Relaxed structures: CuGa2Te4

The crystal structure of CuGa2Te4 was changed from Fmm2 to P-42m or I-42m. The composition was held, and the atoms and the lattice relaxed within each structure's symmetry.

CuGa2Te4 (I-42m), started as Fmm2, relaxed in PBEsol (our DFT code):
{"group": "I-42m", "cell": {"a": 5.697, "c": 12.122}, "sites": [["Cu", "2a", 0, 0, 0], ["Ga", "4d", 0, 0.5, 0.25], ["Te", "8i", 0.232, 0.232, 0.3879]]}

CuGa2Te4 (I-42m), started as Fmm2, relaxed in LDA (GPAW):
{"group": "I-42m", "cell": {"a": 5.637, "c": 11.945}, "sites": [["Cu", "2a", 0, 0, 0], ["Ga", "4d", 0, 0.5, 0.25], ["Te", "8i", 0.2313, 0.2313, 0.611]]}

CuGa2Te4 (I-42m), started as Fmm2, relaxed in r2SCAN+SOC (our DFT code):
{"group": "I-42m", "cell": {"a": 5.776, "c": 12.38}, "sites": [["Cu", "2a", 0, 0, 0], ["Ga", "4d", 0, 0.5, 0.25], ["Te", "8i", 0.2383, 0.2383, 0.6163]]}

CuGa2Te4 (I-42m), started as Fmm2, relaxed in rMS-RPBEl (VASP):
{"group": "I-42m", "cell": {"a": 5.786, "c": 12.442}, "sites": [["Cu", "2a", 0, 0, 0], ["Ga", "4d", 0, 0.5, 0.25], ["Te", "8i", 0.239, 0.239, 0.3846]]}

CuGa2Te4 (I-42m), started as Fmm2, relaxed in HSE06 (our DFT code):
{"group": "I-42m", "cell": {"a": 5.728, "c": 12.554}, "sites": [["Cu", "2a", 0, 0, 0], ["Ga", "4d", 0, 0.5, 0.25], ["Te", "8i", 0.235, 0.235, 0.6175]]}

CuGa2Te4 (P-42m), relaxed in LDA (GPAW):
{"group": "P-42m", "cell": {"a": 5.641, "c": 6.014}, "sites": [["Cu", "1a", 0, 0, 0], ["Ga", "2f", 0, 0.5, 0.5], ["Te", "4n", 0.2657, 0.2657, 0.2238]]}

CuGa2Te4 (P-42m), relaxed in r2SCAN+SOC (our DFT code):
{"group": "P-42m", "cell": {"a": 5.775, "c": 6.209}, "sites": [["Cu", "1a", 0, 0, 0], ["Ga", "2f", 0, 0.5, 0.5], ["Te", "4n", 0.2608, 0.2608, 0.2332]]}

CuGa2Te4 (P-42m), relaxed in rMS-RPBEl (VASP):
{"group": "P-42m", "cell": {"a": 5.779, "c": 6.28}, "sites": [["Cu", "1a", 0, 0, 0], ["Ga", "2f", 0, 0.5, 0.5], ["Te", "4n", 0.2601, 0.2601, 0.2325]]}

CuGa2Te4 (P-42m), relaxed in HSE06 (our DFT code):
{"group": "P-42m", "cell": {"a": 5.739, "c": 6.284}, "sites": [["Cu", "1a", 0, 0, 0], ["Ga", "2f", 0, 0.5, 0.5], ["Te", "4n", 0.2627, 0.2627, 0.2357]]}
